Monoclinic Hg5Se3Te2 from first principles

This crystal was derived from Pb5Se3Te2 (C2/m; itself made from PbSe by substitution) by replacing Pb by Sn, then replacing Sn by Hg.

Method
Our DFT code relaxed the cell in r2SCAN, with our DFT code's soft PAW datasets, plane waves to 500 eV, Gaussian smearing of 0.1 eV. A copy was also relaxed with PBEsol (our DFT code).

Computing times, on virtual CPUs of a shared Intel Xeon server
Method | k-points | One run
r2SCAN (our DFT code) | 8×8×8 | 3.5 min on 8 CPUs
r2SCAN (VASP) | 8×8×8 | not given
PBEsol (our DFT code) | 8×8×8 | 3.7 min on 4 CPUs
r2SCAN+SOC (our DFT code) | 8×8×8 | 6 min on 8 CPUs
HSE06 (our DFT code) | 4×4×4 | 3.5 min on 4 CPUs
HSEsol (our DFT code) | 4×4×4 | 3.6 min on 4 CPUs
One run is the wall time to compute the 10-atom cell from scratch, at fixed geometry with those k-points, plus any analysis of its bands, orbitals and charges, which differs between methods.

A machine-learned potential finds that this structure, once disturbed, distorts and gains at least 67 meV per atom. The density of states is a broadened average over interpolated bands, and can be 20% or more from the value at the Fermi level itself.

Structure
The crystal is monoclinic (C2/m). Its primitive cell in JSON:
{"lattice_angstrom": [[0.0, -4.1167, 0.0], [-6.9444, 2.0583, -0.0398], [-1.9452, 2.0583, -9.0133]], "species": ["Se", "Se", "Se", "Te", "Te", "Hg", "Hg", "Hg", "Hg", "Hg"], "fractional": [[0.6047, 0.8176, 0.3918], [0.3953, 0.1824, 0.6082], [0.0, 0.0, 0.0], [0.1924, 0.597, 0.7877], [0.8076, 0.403, 0.2123], [0.4154, 0.7228, 0.108], [0.195, 0.084, 0.306], [0.0, 0.5, 0.5], [0.805, 0.916, 0.694], [0.5846, 0.2772, 0.892]]}

Properties
Property | Method and value
Formation energy (eV/atom) | r2SCAN gives −0.096, PBEsol gives −0.097
Volume per atom (Å³) | r2SCAN gives 25.74, PBEsol gives 24.58
Density of states at E_F (states/eV per atom) | r2SCAN gives 0.40, PBEsol gives 0.44

It has no band gap in r2SCAN, and the states at the Fermi level are mainly Se p and Te p.

Stability
At 0 K, the machine-learned potential PET-OMAD-S finds it unstable, with imaginary vibration in a supercell of 80 atoms (down to 47i cm⁻¹).